Relaxed structures: BaSrMgZnN

In BaSrMgZnN, a fraction x of the Zn atoms was replaced by Hg. Every composition used one cell of 15 atoms with 3 of these sites, and the atoms and the lattice relaxed.

BaSrMgZnN (Pmmm), relaxed in PBEsol (our DFT code):
{"group": "Pmmm", "cell": {"a": 4.127, "b": 5.454, "c": 16.631}, "sites": [["Ba", "1f", 0.5, 0.5, 0], ["Ba", "2s", 0.5, 0, 0.1708], ["Mg", "1a", 0, 0, 0], ["Mg", "2q", 0, 0, 0.3415], ["N", "1b", 0.5, 0, 0], ["N", "2s", 0.5, 0, 0.3424], ["Sr", "1d", 0.5, 0, 0.5], ["Sr", "2t", 0.5, 0.5, 0.339], ["Zn", "1g", 0, 0.5, 0.5], ["Zn", "2r", 0, 0.5, 0.1748]]}

BaSrMgZnN (Pmmm), relaxed in BEEF-vdW (VASP):
{"group": "Pmmm", "cell": {"a": 4.174, "b": 5.604, "c": 17.103}, "sites": [["Ba", "1f", 0.5, 0.5, 0], ["Ba", "2s", 0.5, 0, 0.1707], ["Mg", "1a", 0, 0, 0], ["Mg", "2q", 0, 0, 0.3413], ["N", "1b", 0.5, 0, 0], ["N", "2s", 0.5, 0, 0.3432], ["Sr", "1d", 0.5, 0, 0.5], ["Sr", "2t", 0.5, 0.5, 0.3391], ["Zn", "1g", 0, 0.5, 0.5], ["Zn", "2r", 0, 0.5, 0.1751]]}

BaSrMgZnN (Pmmm), relaxed in r2SCAN (our DFT code):
{"group": "Pmmm", "cell": {"a": 4.139, "b": 5.542, "c": 16.923}, "sites": [["Ba", "1f", 0.5, 0.5, 0], ["Ba", "2s", 0.5, 0, 0.1717], ["Mg", "1a", 0, 0, 0], ["Mg", "2q", 0, 0, 0.3429], ["N", "1b", 0.5, 0, 0], ["N", "2s", 0.5, 0, 0.343], ["Sr", "1d", 0.5, 0, 0.5], ["Sr", "2t", 0.5, 0.5, 0.3397], ["Zn", "1g", 0, 0.5, 0.5], ["Zn", "2r", 0, 0.5, 0.1757]]}

BaSrMgZnN (Pmmm), relaxed in HSE06 (our DFT code):
{"group": "Pmmm", "cell": {"a": 4.153, "b": 5.549, "c": 16.967}, "sites": [["Ba", "1f", 0.5, 0.5, 0], ["Ba", "2s", 0.5, 0, 0.1712], ["Mg", "1a", 0, 0, 0], ["Mg", "2q", 0, 0, 0.3417], ["N", "1b", 0.5, 0, 0], ["N", "2s", 0.5, 0, 0.3437], ["Sr", "1d", 0.5, 0, 0.5], ["Sr", "2t", 0.5, 0.5, 0.3395], ["Zn", "1g", 0, 0.5, 0.5], ["Zn", "2r", 0, 0.5, 0.1756]]}

Ba3Sr3Mg3Zn2HgN3 (Pmmm), relaxed in BEEF-vdW (VASP):
{"group": "Pmmm", "cell": {"a": 4.184, "b": 5.617, "c": 17.141}, "sites": [["Ba", "1f", 0.5, 0.5, 0], ["Ba", "2s", 0.5, 0, 0.17], ["Hg", "1g", 0, 0.5, 0.5], ["Mg", "1a", 0, 0, 0], ["Mg", "2q", 0, 0, 0.3408], ["N", "1b", 0.5, 0, 0], ["N", "2s", 0.5, 0, 0.3429], ["Sr", "1d", 0.5, 0, 0.5], ["Sr", "2t", 0.5, 0.5, 0.3367], ["Zn", "2r", 0, 0.5, 0.1742]]}

Ba3Sr3Mg3Zn2HgN3 (Pmmm), relaxed in r2SCAN (our DFT code):
{"group": "Pmmm", "cell": {"a": 4.146, "b": 5.549, "c": 16.938}, "sites": [["Ba", "1f", 0.5, 0.5, 0], ["Ba", "2s", 0.5, 0, 0.1715], ["Hg", "1g", 0, 0.5, 0.5], ["Mg", "1a", 0, 0, 0], ["Mg", "2q", 0, 0, 0.3429], ["N", "1b", 0.5, 0, 0], ["N", "2s", 0.5, 0, 0.3425], ["Sr", "1d", 0.5, 0, 0.5], ["Sr", "2t", 0.5, 0.5, 0.3384], ["Zn", "2r", 0, 0.5, 0.1748]]}

Ba3Sr3Mg3Zn2HgN3 (Pmmm), relaxed in HSE06 (our DFT code):
{"group": "Pmmm", "cell": {"a": 4.16, "b": 5.556, "c": 16.968}, "sites": [["Ba", "1f", 0.5, 0.5, 0], ["Ba", "2s", 0.5, 0, 0.1713], ["Hg", "1g", 0, 0.5, 0.5], ["Mg", "1a", 0, 0, 0], ["Mg", "2q", 0, 0, 0.3425], ["N", "1b", 0.5, 0, 0], ["N", "2s", 0.5, 0, 0.3423], ["Sr", "1d", 0.5, 0, 0.5], ["Sr", "2t", 0.5, 0.5, 0.3386], ["Zn", "2r", 0, 0.5, 0.1744]]}

Ba3Sr3Mg3ZnHg2N3 (Pmmm), relaxed in BEEF-vdW (VASP):
{"group": "Pmmm", "cell": {"a": 4.195, "b": 5.648, "c": 17.188}, "sites": [["Ba", "1f", 0.5, 0.5, 0], ["Ba", "2s", 0.5, 0, 0.1712], ["Hg", "2r", 0, 0.5, 0.1769], ["Mg", "1a", 0, 0, 0], ["Mg", "2q", 0, 0, 0.3416], ["N", "1b", 0.5, 0, 0], ["N", "2s", 0.5, 0, 0.3441], ["Sr", "1d", 0.5, 0, 0.5], ["Sr", "2t", 0.5, 0.5, 0.3419], ["Zn", "1g", 0, 0.5, 0.5]]}

Ba3Sr3Mg3ZnHg2N3 (Pmmm), relaxed in r2SCAN (our DFT code):
{"group": "Pmmm", "cell": {"a": 4.154, "b": 5.567, "c": 16.987}, "sites": [["Ba", "1f", 0.5, 0.5, 0], ["Ba", "2s", 0.5, 0, 0.1722], ["Hg", "2r", 0, 0.5, 0.1771], ["Mg", "1a", 0, 0, 0], ["Mg", "2q", 0, 0, 0.343], ["N", "1b", 0.5, 0, 0], ["N", "2s", 0.5, 0, 0.3438], ["Sr", "1d", 0.5, 0, 0.5], ["Sr", "2t", 0.5, 0.5, 0.3415], ["Zn", "1g", 0, 0.5, 0.5]]}

BaSrMgHgN (Pmmm), relaxed in BEEF-vdW (VASP):
{"group": "Pmmm", "cell": {"a": 4.205, "b": 5.659, "c": 17.228}, "sites": [["Ba", "1f", 0.5, 0.5, 0], ["Ba", "2s", 0.5, 0, 0.1706], ["Hg", "1g", 0, 0.5, 0.5], ["Hg", "2r", 0, 0.5, 0.1757], ["Mg", "1a", 0, 0, 0], ["Mg", "2q", 0, 0, 0.3411], ["N", "1b", 0.5, 0, 0], ["N", "2s", 0.5, 0, 0.3437], ["Sr", "1d", 0.5, 0, 0.5], ["Sr", "2t", 0.5, 0.5, 0.3394]]}

BaSrMgHgN (Pmmm), relaxed in r2SCAN (our DFT code):
{"group": "Pmmm", "cell": {"a": 4.161, "b": 5.574, "c": 16.999}, "sites": [["Ba", "1f", 0.5, 0.5, 0], ["Ba", "2s", 0.5, 0, 0.1719], ["Hg", "1g", 0, 0.5, 0.5], ["Hg", "2r", 0, 0.5, 0.1763], ["Mg", "1a", 0, 0, 0], ["Mg", "2q", 0, 0, 0.343], ["N", "1b", 0.5, 0, 0], ["N", "2s", 0.5, 0, 0.3433], ["Sr", "1d", 0.5, 0, 0.5], ["Sr", "2t", 0.5, 0.5, 0.3402]]}
